Ca2LaAlN (P4/mmm)

This crystal was modelled from Ca2LaInN (P4/mmm) by replacing In by Al.

Structure relaxed by r2SCAN in our DFT code. Relaxed separately: the hybrid HSE06 (our DFT code).

Computing times, on virtual CPUs of a shared AMD EPYC server
Method | k-points | One run
r2SCAN (our DFT code) | 8×8×7 | 30 s on 1 CPU
r2SCAN+SOC (our DFT code) | 8×8×7 | 57 s on 1 CPU
MS0 (VASP) | 8×8×7 | not given
HSE06 (our DFT code) | 7×7×6 | 33 s on 4 CPUs
HISS (our DFT code) | 7×7×6 | 28 s on 4 CPUs
One run is the wall time to compute the 5-atom cell from scratch, at fixed geometry with those k-points, plus any analysis of its bands, orbitals and charges, which differs between methods.

The plasma energy is the unscreened one, from the bands' slopes on the Fermi surface, which was sampled on a fine grid of its own, and not on the k-mesh. It is not the plasmon's energy, which is shifted by transitions between bands. Among metals that have been measured, Drude fits to optical data mostly come within 10% of such values for simple and noble metals. They are up to about 40% lower for transition metals and their compounds, and lower still for strongly correlated ones. The mean over directions is a root mean square. The product ρλ of resistivity and mean free path follows from the Fermi surface alone, which was sampled on a fine grid of its own, and not on the k-mesh. It assumes one mean free path λ for all electrons, and gives neither ρ nor λ by itself. The smaller it is, the less resistivity a thin film's or wire's surfaces add. As a guide to real films it is rough: among metals that have been measured, fits to resistivity against thickness match it for some, and are larger for most, at times tenfold. The mean over directions is a harmonic one. HSE06 tends to make a metal's bands too wide and its moments too large, so a GGA is often nearer to measurement.

The crystal is tetragonal (P4/mmm). Its primitive cell in POSCAR format:
Ca2LaAlN
1.0
4.9301 0 0
0 4.9301 0
0 0 5.0405
N Ca Al La
1 2 1 1
Direct
0 0 0.5
0 0.5 0.5
0.5 0 0.5
0.5 0.5 0
0 0 0

Property | Method and value
Formation energy (eV/atom) | r2SCAN gives −0.736, HSE06 gives −0.636
Volume per atom (Å³) | r2SCAN gives 24.50, HSE06 gives 24.65
Drude plasma energy (mean over directions), in eV | r2SCAN gives 3.00
Resistivity times mean free path, ρλ (mean over directions), in 10⁻¹⁶ Ω m² | r2SCAN gives 18.0

It has no band gap in r2SCAN. It has none in HSE06 or HISS either.

At 0 K, PBEsol in our DFT code finds an imaginary vibration in a supercell of 90 atoms, which may only come from too few k-points, though PBEsol in the program VASP finds no imaginary vibration at the zone centre.